Relaxed structures: YPd4Zn8

One point defect at a time was put into YPd4Zn8: Zn vacancy (12-fold site); Zn-on-Pd antisite; Y-on-Pd antisite. The perfect cell has 26 atoms. Its lattice was held, and the atoms relaxed.

YPd4Zn8 (C2/m), relaxed in r2SCAN:
{"group": "C2/m", "cell": {"a": 10.227, "b": 8.675, "c": 5.417, "beta": 121.98}, "sites": [["Pd", "4e", 0.25, 0.25, 0], ["Pd", "4f", 0.25, 0.25, 0.5], ["Y", "2a", 0, 0, 0], ["Zn", "4g", 0, 0.3486, 0], ["Zn", "4h", 0, 0.2189, 0.5], ["Zn", "4i", 0.1513, 0.5, 0.6508], ["Zn", "4i", 0.2179, 0, 0.7172]]}

YPd4Zn8 (C2/m), relaxed in PBEsol:
{"group": "C2/m", "cell": {"a": 10.168, "b": 8.631, "c": 5.374, "beta": 121.91}, "sites": [["Pd", "4e", 0.25, 0.25, 0], ["Pd", "4f", 0.25, 0.25, 0.5], ["Y", "2a", 0, 0, 0], ["Zn", "4g", 0, 0.3479, 0], ["Zn", "4h", 0, 0.2181, 0.5], ["Zn", "4i", 0.1521, 0.5, 0.6517], ["Zn", "4i", 0.2173, 0, 0.7166]]}

A neutral Zn vacancy (12-fold site) in YPd4Zn8 (C2/m), 26-atom cell, relaxed in r2SCAN:
25
Lattice="-4.3375 4.3375 2.7083 4.3375 4.3375 2.7083 4.3375 4.3375 -8.1249" pbc="T T T"
Zn 2.435 4.338 -5.417
Zn 4.345 6.231 -5.421
Zn 5.622 8.654 -5.407
Pd 2.176 6.529 -4.066
Y 4.284 4.339 -2.689
Zn 1.284 4.359 -2.718
Zn 0.008 6.781 -2.704
Zn 4.342 7.36 -2.71
Zn 1.908 8.675 -2.708
Zn 4.342 9.99 -2.706
Pd 2.176 10.821 -1.35
Pd 2.175 2.224 -1.346
Pd -2.165 6.504 -1.346
Pd 2.183 6.473 -1.342
Zn 0.056 3.026 0.004
Zn 0.056 5.649 -0.004
Zn 4.332 6.237 0.009
Zn 2.994 8.652 0.03
Pd 2.183 2.202 1.342
Pd 2.175 6.451 1.346
Y 4.284 4.336 2.689
Zn -1.344 4.361 2.678
Zn -0.005 6.776 2.7
Zn 1.917 8.675 2.708
Pd 2.172 6.509 4.054

A neutral Zn vacancy (12-fold site) in YPd4Zn8 (C2/m), 26-atom cell, relaxed in PBEsol:
25
Lattice="-4.3157 4.3157 2.6872 4.3157 4.3157 2.6872 4.3157 4.3157 -8.0617" pbc="T T T"
Zn 2.431 4.316 -5.374
Zn 4.326 6.199 -5.379
Zn 5.593 8.621 -5.358
Pd 2.167 6.491 -4.033
Zn 1.277 4.326 -2.704
Y 4.258 4.315 -2.673
Zn 0.01 6.748 -2.683
Zn 4.319 7.316 -2.679
Zn 1.894 8.631 -2.687
Zn 4.319 9.947 -2.696
Pd 2.169 2.219 -1.338
Pd 2.171 6.42 -1.332
Pd -2.151 6.467 -1.339
Pd 2.167 10.772 -1.341
Zn 0.054 3.006 -0.007
Zn 0.054 5.625 0.007
Zn 4.311 6.171 0.007
Zn 2.965 8.598 0.011
Pd -2.151 2.165 1.339
Pd 2.171 2.211 1.332
Pd 2.169 6.413 1.338
Zn -1.35 4.349 2.676
Y 4.258 4.317 2.673
Zn -0.004 6.776 2.681
Zn 1.923 8.631 2.687

A neutral Zn-on-Pd antisite in YPd4Zn8 (C2/m), 26-atom cell, relaxed in r2SCAN:
26
Lattice="-4.3375 4.3375 2.7083 4.3375 4.3375 2.7083 4.3375 4.3375 -8.1249" pbc="T T T"
Zn 2.453 4.311 -5.439
Zn 4.328 6.184 -5.43
Zn 3.041 8.616 -5.385
Pd 2.169 2.169 -4.062
Pd 2.163 6.438 -4.052
Zn 4.348 7.345 -2.796
Zn 4.375 9.967 -2.751
Y 4.338 4.338 -2.708
Zn -0.005 6.762 -2.713
Zn 1.896 8.645 -2.744
Zn 1.324 4.311 -2.63
Pd 2.212 10.875 -1.474
Pd 2.169 6.506 -1.354
Pd 2.125 2.138 -1.235
Zn 3.014 8.701 -0.078
Y 0 0 0
Zn -0.038 3.045 0.042
Zn 2.441 4.367 0.035
Zn 4.342 6.25 0.005
Zn -0.011 5.668 0.088
Pd 2.175 6.575 1.344
Pd -2.169 2.169 1.354
Zn 2.169 2.169 1.354
Zn 1.296 4.397 2.677
Zn 0.009 6.828 2.722
Zn 1.885 8.702 2.73

A neutral Zn-on-Pd antisite in YPd4Zn8 (C2/m), 26-atom cell, relaxed in PBEsol:
26
Lattice="-4.3157 4.3157 2.6872 4.3157 4.3157 2.6872 4.3157 4.3157 -8.0617" pbc="T T T"
Zn 2.449 4.293 -5.392
Zn 4.31 6.153 -5.39
Zn 3.02 8.576 -5.36
Pd 2.158 2.158 -4.031
Pd 2.161 6.42 -4.02
Zn 4.329 7.304 -2.752
Y 4.316 4.316 -2.687
Zn -0.004 6.736 -2.693
Zn 1.881 8.607 -2.718
Zn 4.358 9.924 -2.708
Zn 1.323 4.293 -2.628
Pd 2.2 10.82 -1.457
Pd 2.158 6.474 -1.344
Pd 2.116 2.128 -1.23
Zn 2.992 8.655 -0.059
Y 0 0 0
Zn -0.042 3.023 0.021
Zn 2.435 4.34 0.031
Zn 4.319 6.211 0.006
Zn -0.014 5.643 0.065
Pd -2.158 2.158 1.344
Zn 2.158 2.158 1.344
Pd 2.154 6.527 1.333
Zn 1.295 4.371 2.673
Zn 0.006 6.794 2.702
Zn 1.866 8.654 2.704

A neutral Y-on-Pd antisite in YPd4Zn8 (C2/m), 26-atom cell, relaxed in r2SCAN:
26
Lattice="-4.3375 4.3375 2.7083 4.3375 4.3375 2.7083 4.3375 4.3375 -8.1249" pbc="T T T"
Zn 2.44 4.405 -5.25
Zn 4.226 6.215 -5.21
Zn 5.49 8.751 -4.966
Pd 2.169 2.169 -4.062
Pd 6.541 6.598 -4.045
Pd 2.146 6.823 -4.041
Y 4.338 4.338 -2.708
Zn 1.308 4.356 -2.749
Zn 4.34 7.41 -2.658
Zn -0.021 6.791 -2.629
Zn 1.749 8.678 -2.417
Zn 4.452 9.961 -2.359
Pd 2.169 6.506 -1.354
Zn -0.114 3.051 -0.349
Zn 2.589 4.334 -0.291
Zn -0.002 5.603 -0.05
Zn 4.359 6.222 -0.079
Y 0 0 0
Zn 3.029 8.657 0.041
Pd 2.192 6.189 1.333
Pd -2.204 6.415 1.337
Pd -2.169 2.169 1.354
Y 2.169 2.169 1.354
Zn -1.152 4.262 2.258
Zn 0.112 6.798 2.502
Zn 1.897 8.607 2.542

A neutral Y-on-Pd antisite in YPd4Zn8 (C2/m), 26-atom cell, relaxed in PBEsol:
26
Lattice="-4.3157 4.3157 2.6872 4.3157 4.3157 2.6872 4.3157 4.3157 -8.0617" pbc="T T T"
Zn 2.438 4.373 -5.229
Zn 4.211 6.179 -5.183
Zn 5.489 8.704 -4.984
Pd 2.158 2.158 -4.031
Pd 6.499 6.552 -4.015
Pd 2.128 6.745 -4.009
Zn 1.309 4.335 -2.726
Y 4.316 4.316 -2.687
Zn 4.313 7.359 -2.653
Zn -0.024 6.748 -2.616
Zn 1.731 8.628 -2.423
Zn 4.419 9.909 -2.38
Pd 2.158 6.474 -1.344
Zn -0.104 3.039 -0.308
Zn 2.585 4.319 -0.264
Zn 4.339 6.199 -0.071
Y 0 0 0
Zn 0.003 5.588 -0.035
Zn 3.007 8.612 0.039
Pd -2.158 2.158 1.344
Y 2.158 2.158 1.344
Pd 2.187 6.202 1.322
Pd -2.183 6.395 1.328
Zn -1.174 4.243 2.297
Zn 0.105 6.768 2.495
Zn 1.878 8.574 2.541
